Relaxed structures: BaSi

The outermost plane of Ba on both faces of a (100) film of BaSi was replaced by Ca, Sr or Y. The film has 12 atoms in its cell. They relaxed, at the in-plane lattice that an earlier step gave it.

A (100) film of BaSi, about 8 Å thick, relaxed in PBE (VASP):
12
Lattice="12.12 0 0 0 4.1487 0 0 0 18.048" pbc="T T F"
Ba 7.895 1.037 6.594
Ba 4.225 3.112 6.594
Si 11.476 1.037 6.668
Si 0.644 3.112 6.668
Ba 1.777 1.037 9.024
Si 5.362 1.037 9.024
Si 6.758 3.112 9.024
Ba 10.343 3.112 9.024
Si 11.476 1.037 11.38
Si 0.644 3.112 11.38
Ba 7.895 1.037 11.454
Ba 4.225 3.112 11.454

A (100) film of BaSi, about 8 Å thick, with Ca for the outermost Ba, relaxed in PBE (VASP):
12
Lattice="12.12 0 0 0 4.1487 0 0 0 17.8887" pbc="T T F"
Si 11.464 1.037 6.617
Si 0.656 3.112 6.617
Ca 7.717 1.037 6.87
Ca 4.403 3.112 6.87
Ba 1.827 1.037 8.944
Si 5.307 1.037 8.944
Si 6.813 3.112 8.944
Ba 10.293 3.112 8.944
Ca 7.717 1.037 11.019
Ca 4.403 3.112 11.019
Si 11.464 1.037 11.272
Si 0.656 3.112 11.272

A (100) film of BaSi, about 8 Å thick, with Sr for the outermost Ba, relaxed in PBE (VASP):
12
Lattice="12.12 0 0 0 4.1487 0 0 0 17.8887" pbc="T T F"
Sr 7.834 1.037 6.64
Si 11.463 1.037 6.603
Si 0.657 3.112 6.603
Sr 4.286 3.112 6.64
Ba 1.789 1.037 8.944
Si 5.349 1.037 8.944
Si 6.771 3.112 8.944
Ba 10.331 3.112 8.944
Sr 7.834 1.037 11.249
Sr 4.286 3.112 11.249
Si 11.463 1.037 11.285
Si 0.657 3.112 11.285

A (100) film of BaSi, about 8 Å thick, with Y for the outermost Ba, relaxed in PBE (VASP):
12
Lattice="12.12 0 0 0 4.1487 0 0 0 17.8887" pbc="T T F"
Si 11.467 1.037 6.597
Si 0.653 3.112 6.597
Y 7.513 1.037 6.981
Y 4.607 3.112 6.981
Ba 1.864 1.037 8.944
Si 5.275 1.037 8.944
Si 6.845 3.112 8.944
Ba 10.256 3.112 8.944
Y 7.513 1.037 10.907
Y 4.607 3.112 10.907
Si 11.467 1.037 11.292
Si 0.653 3.112 11.292
